Relaxed structures: CuAlS2

In CuAlS2, one Al atom in 8 was replaced by Ge or Pb. All runs used one cell of 32 atoms, in which the atoms and the lattice relaxed.

Ge substituting for Al in CuAlS2 (I-42d), 1 in 8, relaxed in r2SCAN:
{"group": "I-4", "cell": {"a": 7.516, "c": 21.075}, "sites": [["Al", "2a", 0, 0, 0], ["Al", "2b", 0, 0, 0.5], ["Al", "2c", 0, 0.5, 0.25], ["Al", "8g", 0.2447, 0.2517, 0.3762], ["Cu", "4e", 0, 0, 0.2494], ["Cu", "4f", 0, 0.5, 0.503], ["Cu", "8g", 0.2488, 0.7496, 0.3759], ["Ge", "2d", 0, 0.5, 0.75], ["S", "8g", 0.0017, 0.2502, 0.4398], ["S", "8g", 0.0024, 0.7622, 0.6838], ["S", "8g", 0.0041, 0.7454, 0.1872], ["S", "8g", 0.0052, 0.2443, 0.9366]]}

Ge substituting for Al in CuAlS2 (I-42d), 1 in 8, relaxed in PBEsol:
{"group": "I-4", "cell": {"a": 7.456, "c": 21.033}, "sites": [["Al", "2a", 0, 0, 0], ["Al", "2b", 0, 0, 0.5], ["Al", "2c", 0, 0.5, 0.25], ["Al", "8g", 0.2446, 0.2513, 0.3762], ["Cu", "4e", 0, 0, 0.2488], ["Cu", "4f", 0, 0.5, 0.503], ["Cu", "8g", 0.2486, 0.7491, 0.3759], ["Ge", "2d", 0, 0.5, 0.75], ["S", "8g", 0.0002, 0.2357, 0.6841], ["S", "8g", 0.001, 0.7472, 0.4398], ["S", "8g", 0.0014, 0.748, 0.1872], ["S", "8g", 0.0024, 0.2469, 0.9365]]}

Pb substituting for Al in CuAlS2 (I-42d), 1 in 8, relaxed in r2SCAN:
{"group": "I-4", "cell": {"a": 7.55, "c": 21.339}, "sites": [["Al", "2a", 0, 0, 0], ["Al", "2b", 0, 0, 0.5], ["Al", "2c", 0, 0.5, 0.25], ["Al", "8g", 0.2392, 0.2559, 0.3784], ["Cu", "4e", 0, 0, 0.249], ["Cu", "4f", 0, 0.5, 0.5074], ["Cu", "8g", 0.2447, 0.2547, 0.1217], ["Pb", "2d", 0, 0.5, 0.75], ["S", "8g", 0.0013, 0.2555, 0.4433], ["S", "8g", 0.0027, 0.7822, 0.6762], ["S", "8g", 0.0046, 0.7449, 0.1873], ["S", "8g", 0.0063, 0.2405, 0.9358]]}

Pb substituting for Al in CuAlS2 (I-42d), 1 in 8, relaxed in PBEsol:
{"group": "I-4", "cell": {"a": 7.486, "c": 21.284}, "sites": [["Al", "2a", 0, 0, 0], ["Al", "2b", 0, 0, 0.5], ["Al", "2c", 0, 0.5, 0.25], ["Al", "8g", 0.2395, 0.2555, 0.3782], ["Cu", "4e", 0, 0, 0.2481], ["Cu", "4f", 0, 0.5, 0.5075], ["Cu", "8g", 0.2433, 0.2556, 0.1219], ["Pb", "2d", 0, 0.5, 0.75], ["S", "8g", 0.0002, 0.2154, 0.6768], ["S", "8g", 0.001, 0.7419, 0.4432], ["S", "8g", 0.002, 0.7475, 0.1873], ["S", "8g", 0.003, 0.2431, 0.9355]]}
